Relaxed structures: In4P2AsSb

In In4P2AsSb, every In atom was replaced by B or Al. Each began in the structure of In4P2AsSb, and the atoms and the lattice relaxed within its symmetry.

In4P2AsSb (R3m), relaxed in PBE+D4 (CP2K):
{"group": "R3m", "cell": {"a": 4.326, "c": 42.588}, "sites": [["As", "3a", 0, 0, 0.1876], ["In", "3a", 0, 0, 0.2499], ["In", "3a", 0, 0, 0.5001], ["In", "3a", 0, 0, 0.755], ["In", "3a", 0, 0, 0.9945], ["P", "3a", 0, 0, 0.4398], ["P", "3a", 0, 0, 0.9346], ["Sb", "3a", 0, 0, 0.6885]]}

B4P2AsSb (R3m), relaxed in PBE+D4 (CP2K):
{"group": "R3m", "cell": {"a": 3.364, "c": 33.037}, "sites": [["As", "3a", 0, 0, 0.8125], ["B", "3a", 0, 0, 0.0068], ["B", "3a", 0, 0, 0.2439], ["B", "3a", 0, 0, 0.5004], ["B", "3a", 0, 0, 0.7497], ["P", "3a", 0, 0, 0.0646], ["P", "3a", 0, 0, 0.5591], ["Sb", "3a", 0, 0, 0.313]]}

Al4P2AsSb (R3m), relaxed in PBE+D4 (CP2K):
{"group": "R3m", "cell": {"a": 4.013, "c": 39.475}, "sites": [["Al", "3a", 0, 0, 0.0059], ["Al", "3a", 0, 0, 0.2445], ["Al", "3a", 0, 0, 0.4999], ["Al", "3a", 0, 0, 0.7502], ["As", "3a", 0, 0, 0.8124], ["P", "3a", 0, 0, 0.0656], ["P", "3a", 0, 0, 0.5599], ["Sb", "3a", 0, 0, 0.3116]]}
